Relaxed structures: Zn4S3Se

In Zn4S3Se, one Se atom in 4 was replaced by P or Cl. All runs used one cell of 32 atoms, in which the atoms and the lattice relaxed.

P substituting for Se in Zn4S3Se (Amm2), 1 in 4, spin-polarized, relaxed in PBE (VASP):
{"group": "Imm2", "cell": {"a": 7.782, "b": 15.474, "c": 11.068}, "sites": [["P", "2b", 0, 0.5, 0.6272], ["S", "2a", 0, 0, 0.1266], ["S", "2b", 0, 0.5, 0.125], ["S", "4d", 0, 0.2497, 0.1252], ["S", "8e", 0.249, 0.3754, 0.8752], ["S", "8e", 0.2495, 0.1251, 0.8754], ["Se", "2a", 0, 0, 0.6256], ["Se", "4d", 0, 0.252, 0.625], ["Zn", "4c", 0.2423, 0.5, 0.2537], ["Zn", "4c", 0.2446, 0.5, 0.7469], ["Zn", "4d", 0, 0.1238, 0.001], ["Zn", "4d", 0, 0.1256, 0.4912], ["Zn", "4d", 0, 0.3746, 0.0005], ["Zn", "4d", 0, 0.3832, 0.496], ["Zn", "8e", 0.2426, 0.2497, 0.2536]]}

Cl substituting for Se in Zn4S3Se (Amm2), 1 in 4, relaxed in PBE (VASP):
{"group": "Imm2", "cell": {"a": 7.853, "b": 15.678, "c": 11.106}, "sites": [["Cl", "2b", 0, 0.5, 0.6244], ["S", "2a", 0, 0, 0.1229], ["S", "2b", 0, 0.5, 0.1245], ["S", "4d", 0, 0.2506, 0.1248], ["S", "8e", 0.2478, 0.3744, 0.8745], ["S", "8e", 0.2482, 0.1239, 0.8753], ["Se", "2a", 0, 0, 0.6246], ["Se", "4d", 0, 0.251, 0.627], ["Zn", "4c", 0.2268, 0, 0.2618], ["Zn", "4c", 0.2421, 0.5, 0.2517], ["Zn", "4d", 0, 0.1256, 0.4925], ["Zn", "4d", 0, 0.1266, 0.0013], ["Zn", "4d", 0, 0.3688, 0.4852], ["Zn", "4d", 0, 0.3755, 0.0015], ["Zn", "8e", 0.2406, 0.2507, 0.2532]]}
